Hexagonal Ta3RuV2N6 from first principles

Ta3RuV2N6 was derived from Ta3NbV2N6 (P-6; itself made from TaN by substitution) by replacing Nb by Ru.

How was it computed?
Structure relaxed by r2SCAN in our DFT code. Relaxed separately: the hybrid HSE06 (our DFT code) and LDA (Quantum ESPRESSO).

Computing times, on virtual CPUs of a shared AMD EPYC server
Method | k-points | One run
r2SCAN (our DFT code) | 7×7×5 | 31 s on 1 CPU
LDA (Quantum ESPRESSO) | 7×7×5 | not given
HSE06 (our DFT code) | 7×7×5 | 66 s on 4 CPUs
PBEsol+DMFT (w2dynamics) | 8×8×6 | not given
One run is the wall time to compute the 12-atom cell from scratch, at fixed geometry with those k-points, plus any analysis of its bands, orbitals and charges, which differs between methods. DMFT's k-points and times are for primitive cells, which can have fewer atoms, and one run covers its bands and all the iterations of its loop.

A machine-learned potential finds that this structure, once disturbed, distorts and gains at least 27 meV per atom. HSE06 tends to make a metal's bands too wide and its moments too large, so a GGA is often nearer to measurement. The density of states is a broadened average over interpolated bands, and can be 20% or more from the value at the Fermi level itself.

Where are the atoms?
The crystal is hexagonal (P-6). Its primitive cell in extended XYZ format, in Å:
12
Lattice="5.1102 0 0 -2.5551 4.4255 0 0 0 5.5997" pbc="T T T"
N -0.546 1.526 4.196
N -0.96 4.135 4.196
N 1.506 3.189 4.196
N -0.546 1.526 1.404
N -0.96 4.135 1.404
N 1.506 3.189 1.404
V 0 2.95 0
V 0 2.95 2.8
Ru 0 0 0
Ta 2.555 1.475 4.185
Ta 2.555 1.475 1.415
Ta 0 0 2.8

What does the calculation predict?
Property | Method and value
Formation energy (eV/atom) | r2SCAN gives −0.817, HSE06 gives −0.711, LDA gives −1.056
Volume per atom (Å³) | r2SCAN gives 10.55, HSE06 gives 10.38, LDA gives 10.16
Density of states within 0.4 eV of E_F (states/eV per atom) | r2SCAN gives 0.53, HSE06 gives 0.40, LDA gives 0.51

It has no band gap in r2SCAN, and the states at the Fermi level are mainly V d and Ru d. It has none in HSE06 either. Dynamical mean-field theory (PBEsol+DMFT in w2dynamics; U = 4.8 eV and J = 0.62 eV on Ru d; U = 5.8 eV and J = 0.64 eV on V d; a static U of 6 eV on N p) describes the paramagnet at 600 K. Such results depend on U and J, and some true Mott insulators stay metals. The paramagnet is a Fermi liquid. It has a mass enhancement of 1.3 and no large unscreened d moment.

What is known of its stability?
At 0 K, PBEsol in our DFT code finds it unstable, with imaginary vibration at the zone centre (down to 82i cm⁻¹).